Relaxed structures: NbAu4

In NbAu4, a fraction x of the Au atoms was replaced by Ag. Every composition used one cell of 5 atoms with 4 of these sites, and the atoms and the lattice relaxed.

NbAu4 (I4/m), relaxed in vdW-DF2 (VASP):
{"group": "I4/m", "cell": {"a": 6.8, "c": 4.29}, "sites": [["Au", "8h", 0.1066, 0.707, 0.5], ["Nb", "2a", 0, 0, 0]]}

NbAu4 (I4/m), relaxed in r2SCAN+SOC (our DFT code):
{"group": "I4/m", "cell": {"a": 6.394, "c": 4.223}, "sites": [["Au", "8h", 0.1045, 0.7042, 0.5], ["Nb", "2a", 0, 0, 0]]}

NbAgAu3 (Cm), relaxed in PBEsol (our DFT code):
{"group": "Cm", "cell": {"a": 8.946, "b": 4.162, "c": 6.33, "beta": 134.23}, "sites": [["Ag", "2a", 0.1975, 0, 0.5983], ["Au", "2a", 0.1034, 0.5, 0.8072], ["Au", "2a", 0.2953, 0.5, 0.4042], ["Au", "2a", 0.3973, 0, 0.1902], ["Nb", "2a", 0.0065, 0, 0.0002]]}

NbAgAu3 (Cm), relaxed in vdW-DF2 (VASP):
{"group": "Cm", "cell": {"a": 9.38, "b": 4.313, "c": 6.689, "beta": 132.82}, "sites": [["Ag", "2a", 0.1938, 0, 0.5945], ["Au", "2a", 0.1043, 0.5, 0.8142], ["Au", "2a", 0.295, 0.5, 0.4107], ["Au", "2a", 0.3953, 0, 0.1783], ["Nb", "2a", 0.0116, 0, 0.0023]]}

NbAgAu3 (Cm), relaxed in r2SCAN+SOC (our DFT code):
{"group": "Cm", "cell": {"a": 8.965, "b": 4.215, "c": 6.342, "beta": 133.95}, "sites": [["Ag", "2a", 0.1964, 0, 0.598], ["Au", "2a", 0.104, 0.5, 0.8083], ["Au", "2a", 0.2946, 0.5, 0.4046], ["Au", "2a", 0.3974, 0, 0.1899], ["Nb", "2a", 0.0076, 0, 0.9992]]}

NbAg2Au2 (Cm), relaxed in PBEsol (our DFT code):
{"group": "Cm", "cell": {"a": 8.982, "b": 4.169, "c": 6.329, "beta": 134.73}, "sites": [["Ag", "2a", 0.3001, 0.5, 0.3981], ["Ag", "2a", 0.4013, 0, 0.204], ["Au", "2a", 0.1066, 0.5, 0.8144], ["Au", "2a", 0.2045, 0, 0.5952], ["Nb", "2a", 0.4874, 0.5, 0.9882]]}

NbAg2Au2 (Cm), relaxed in vdW-DF2 (VASP):
{"group": "Cm", "cell": {"a": 9.527, "b": 4.335, "c": 6.735, "beta": 134.85}, "sites": [["Ag", "2a", 0.0982, 0.5, 0.7978], ["Ag", "2a", 0.3026, 0.5, 0.4004], ["Au", "2a", 0.2146, 0, 0.6033], ["Au", "2a", 0.3837, 0, 0.1777], ["Nb", "2a", 0.001, 0, 0.0207]]}

NbAg2Au2 (Cm), relaxed in r2SCAN+SOC (our DFT code):
{"group": "Cm", "cell": {"a": 9.038, "b": 4.211, "c": 6.371, "beta": 134.68}, "sites": [["Ag", "2a", 0.3013, 0.5, 0.3984], ["Ag", "2a", 0.402, 0, 0.2058], ["Au", "2a", 0.1073, 0.5, 0.8166], ["Au", "2a", 0.2051, 0, 0.5936], ["Nb", "2a", 0.4843, 0.5, 0.9856]]}

NbAg2Au2 (Cm), relaxed in HSE06 (our DFT code):
{"group": "Cm", "cell": {"a": 9.019, "b": 4.242, "c": 6.351, "beta": 134.55}, "sites": [["Ag", "2a", 0.3007, 0.5, 0.3982], ["Ag", "2a", 0.4015, 0, 0.2044], ["Au", "2a", 0.1069, 0.5, 0.8156], ["Au", "2a", 0.2056, 0, 0.595], ["Nb", "2a", 0.4853, 0.5, 0.9868]]}

NbAg3Au (Cm), relaxed in PBEsol (our DFT code):
{"group": "Cm", "cell": {"a": 8.886, "b": 4.159, "c": 6.318, "beta": 134.05}, "sites": [["Ag", "2a", 0.1996, 0, 0.596], ["Ag", "2a", 0.2976, 0.5, 0.3988], ["Ag", "2a", 0.4029, 0, 0.2042], ["Au", "2a", 0.1072, 0.5, 0.8146], ["Nb", "2a", 0.4927, 0.5, 0.9864]]}

NbAg3Au (Cm), relaxed in vdW-DF2 (VASP):
{"group": "Cm", "cell": {"a": 9.268, "b": 4.326, "c": 6.636, "beta": 132.29}, "sites": [["Ag", "2a", 0.1989, 0, 0.5923], ["Ag", "2a", 0.2955, 0.5, 0.3987], ["Ag", "2a", 0.4038, 0, 0.2039], ["Au", "2a", 0.1116, 0.5, 0.8245], ["Nb", "2a", 0.4902, 0.5, 0.9806]]}

NbAg3Au (Cm), relaxed in r2SCAN+SOC (our DFT code):
{"group": "Cm", "cell": {"a": 8.918, "b": 4.192, "c": 6.36, "beta": 133.49}, "sites": [["Ag", "2a", 0.199, 0, 0.5945], ["Ag", "2a", 0.2975, 0.5, 0.3985], ["Ag", "2a", 0.4037, 0, 0.2062], ["Au", "2a", 0.109, 0.5, 0.818], ["Nb", "2a", 0.4908, 0.5, 0.9828]]}

NbAg4 (I4/m), relaxed in vdW-DF2 (VASP):
{"group": "I4/m", "cell": {"a": 6.72, "c": 4.33}, "sites": [["Ag", "8h", 0.1033, 0.7034, 0.5], ["Nb", "2a", 0, 0, 0]]}

NbAg4 (I4/m), relaxed in r2SCAN+SOC (our DFT code):
{"group": "I4/m", "cell": {"a": 6.415, "c": 4.189}, "sites": [["Ag", "8h", 0.1019, 0.7016, 0.5], ["Nb", "2a", 0, 0, 0]]}
